Relaxed structures: Bi4Sb2Te5Se

Biaxial strain was applied to Bi4Sb2Te5Se in the (0001) plane. Positive strain is tensile. The atoms and the rest of the lattice relaxed, so that the only stress is the imposed one.

Bi4Sb2Te5Se (P3m1), +1% biaxial strain in the (0001) plane, relaxed in PBE+D3(BJ) (VASP):
{"group": "P3m1", "cell": {"a": 4.391, "c": 23.225}, "sites": [["Bi", "1b", "1/3", "2/3", 0.134], ["Bi", "1b", "1/3", "2/3", 0.8755], ["Bi", "1c", "2/3", "1/3", 0.2871], ["Bi", "1c", "2/3", "1/3", 0.5308], ["Sb", "1a", 0, 0, 0.4617], ["Sb", "1a", 0, 0, 0.7066], ["Se", "1a", 0, 0, 0.2106], ["Te", "1a", 0, 0, 0.9501], ["Te", "1b", "1/3", "2/3", 0.3618], ["Te", "1b", "1/3", "2/3", 0.6349], ["Te", "1c", "2/3", "1/3", 0.0594], ["Te", "1c", "2/3", "1/3", 0.7875]]}

Bi4Sb2Te5Se (P3m1), +2% biaxial strain in the (0001) plane, relaxed in PBE+D3(BJ) (VASP):
{"group": "P3m1", "cell": {"a": 4.434, "c": 22.959}, "sites": [["Bi", "1b", "1/3", "2/3", 0.1339], ["Bi", "1b", "1/3", "2/3", 0.8757], ["Bi", "1c", "2/3", "1/3", 0.2869], ["Bi", "1c", "2/3", "1/3", 0.5309], ["Sb", "1a", 0, 0, 0.4618], ["Sb", "1a", 0, 0, 0.7066], ["Se", "1a", 0, 0, 0.2105], ["Te", "1a", 0, 0, 0.9502], ["Te", "1b", "1/3", "2/3", 0.3616], ["Te", "1b", "1/3", "2/3", 0.635], ["Te", "1c", "2/3", "1/3", 0.0594], ["Te", "1c", "2/3", "1/3", 0.7876]]}

Bi4Sb2Te5Se (P3m1), +3% biaxial strain in the (0001) plane, relaxed in PBE+D3(BJ) (VASP):
{"group": "P3m1", "cell": {"a": 4.478, "c": 22.694}, "sites": [["Bi", "1b", "1/3", "2/3", 0.1338], ["Bi", "1b", "1/3", "2/3", 0.876], ["Bi", "1c", "2/3", "1/3", 0.2867], ["Bi", "1c", "2/3", "1/3", 0.5309], ["Sb", "1a", 0, 0, 0.4619], ["Sb", "1a", 0, 0, 0.7065], ["Se", "1a", 0, 0, 0.2104], ["Te", "1a", 0, 0, 0.9504], ["Te", "1b", "1/3", "2/3", 0.3613], ["Te", "1b", "1/3", "2/3", 0.635], ["Te", "1c", "2/3", "1/3", 0.0594], ["Te", "1c", "2/3", "1/3", 0.7876]]}

Bi4Sb2Te5Se (P3m1), +3% biaxial strain in the (0001) plane, other dimensions held, relaxed in PBE+D3(BJ) (VASP):
{"group": "P3m1", "cell": {"a": 4.478, "c": 23.496}, "sites": [["Bi", "1b", "1/3", "2/3", 0.1353], ["Bi", "1b", "1/3", "2/3", 0.8741], ["Bi", "1c", "2/3", "1/3", 0.2867], ["Bi", "1c", "2/3", "1/3", 0.5301], ["Sb", "1a", 0, 0, 0.4628], ["Sb", "1a", 0, 0, 0.707], ["Se", "1a", 0, 0, 0.2112], ["Te", "1a", 0, 0, 0.9466], ["Te", "1b", "1/3", "2/3", 0.3596], ["Te", "1b", "1/3", "2/3", 0.637], ["Te", "1c", "2/3", "1/3", 0.0627], ["Te", "1c", "2/3", "1/3", 0.787]]}
